Crystal record: CoPt4Ni2Cu (P4mm)

The starting structure is a calculated one, made by putting other elements into a structure from the Materials Project or the Crystallography Open Database and relaxing it with the learned potential PET-OMat.

How was it computed?
Structure relaxed by PBEsol in a DFT program. Relaxed separately: the hybrid HSE06, the machine-learned potential PET-OMat-S and r2SCAN.

Computing times, on virtual CPUs of a shared AMD EPYC server
Method | k-points | One run
PBEsol | 13×13×3 | 2.5 min on 1 CPU
r2SCAN | 13×13×3 | 2.4 min on 1 CPU
HSE06 | 11×11×3 | 69 s on 12 CPUs
PET-OMat-S | n/a | under 1 s on 1 CPU
PBEsol+DMFT (w2dynamics) | 14×14×2 | not given
One run is the wall time to compute the 8-atom cell from scratch, at fixed geometry with those k-points, plus any analysis of its bands, orbitals and charges, which differs between methods. DMFT's k-points and times are for primitive cells, which can have fewer atoms, and one run covers its bands and all the iterations of its loop.

HSE06 tends to make a metal's bands too wide and its moments too large, so a GGA is often nearer to measurement. The density of states is a broadened average over interpolated bands, and can be 20% or more from the value at the Fermi level itself. The spins were started parallel, and another order may lie lower.

What does the calculation predict?
Property | Method and value
Formation energy (eV/atom) | PBEsol gives −0.098, PET-OMat-S gives −0.111, r2SCAN gives −0.150
Spin moment per atom (μB) | PBEsol gives 0.56, HSE06 gives 0.72, r2SCAN gives 0.67
Volume per atom (Å³) | PBEsol gives 12.98, PET-OMat-S gives 13.48, r2SCAN gives 13.28
Bulk modulus (GPa) | PBEsol gives 246, PET-OMat-S gives 196, r2SCAN gives 226
Density of states at E_F (states/eV per atom) | PBEsol gives 1.15, HSE06 gives 0.35, r2SCAN gives 0.83
Shear modulus (GPa) | PBEsol gives 103, PET-OMat-S gives 81, r2SCAN gives 94

It has no band gap in PBEsol, and the states at the Fermi level are mainly Ni d and Pt d. It has none in HSE06 either. Dynamical mean-field theory (PBEsol+DMFT in w2dynamics; U = 7.3 eV and J = 0.88 eV on Co d; U = 8.5 eV and J = 0.93 eV on Ni d) describes the paramagnet at 600 K. Such results depend on U and J. The paramagnet is a metal whose quasiparticles are damped, so its mass enhancement is rough. It has a mass enhancement of 2.0 and unscreened d moments of up to 1.3 μB.

What is known of its stability?
At 0 K, PBEsol finds no imaginary vibration at the zone centre.

Where are the atoms?
The crystal is tetragonal (P4mm). Its primitive cell in extended XYZ format, in Å:
8
Lattice="2.69 0 0 0 2.69 0 0 0 14.3472" pbc="T T T"
Co 0 0 14.342
Ni 0 0 3.592
Ni 0 0 7.138
Cu 0 0 10.731
Pt 1.345 1.345 1.783
Pt 1.345 1.345 5.369
Pt 1.345 1.345 8.901
Pt 1.345 1.345 12.578